Trigonal Ga2AsI from first principles

Ga2AsI was built from Ga2PI (P3m1; itself made from GaSe by substitution) by replacing P by As.

rVV10: plane-wave DFT, gave the structure

Computing times, on virtual CPUs of a shared Intel Xeon (Granite Rapids) server
Method | k-points | One run
rVV10 | 9×9×1 | 2.1 min on 2 CPUs
r2SCAN | 9×9×1 | 98 s on 2 CPUs
One run is the wall time to compute the 16-atom cell from scratch, at fixed geometry with those k-points, plus any analysis of its bands, orbitals and charges, which differs between methods.

A machine-learned potential finds that this structure, once disturbed, distorts and gains at least 74 meV per atom. Spin-orbit coupling is left out of the properties listed below, though the crystal holds I. The formation energy's elemental references include the I2 molecule. The geometry comes from the rVV10 functional, which tends to make lattice constants too large, by up to about 3%.

Trigonal, P3m1 (No. 156), with a = 4.103 Å, c = 35.736 Å
As 1a (0, 0, 0.6830), 1c (2/3, 1/3, 0.9229), 1c (2/3, 1/3, 0.0568), 1b (1/3, 2/3, 0.4470)
Ga 1b (1/3, 2/3, 0.2034), 1a (0, 0, 0.5427), 1c (2/3, 1/3, 0.7026), 1a (0, 0, 0.0388), 1b (1/3, 2/3, 0.3033), 1c (2/3, 1/3, 0.7788), 1a (0, 0, 0.9414), 1a (0, 0, 0.4666)
I 1a (0, 0, 0.3546), 1a (0, 0, 0.1518), 1b (1/3, 2/3, 0.5928), 1a (0, 0, 0.8286)

Property | rVV10
Band gap (eV) | 0.11
Formation energy (eV/atom) | −0.259
Volume per atom (Å³) | 32.55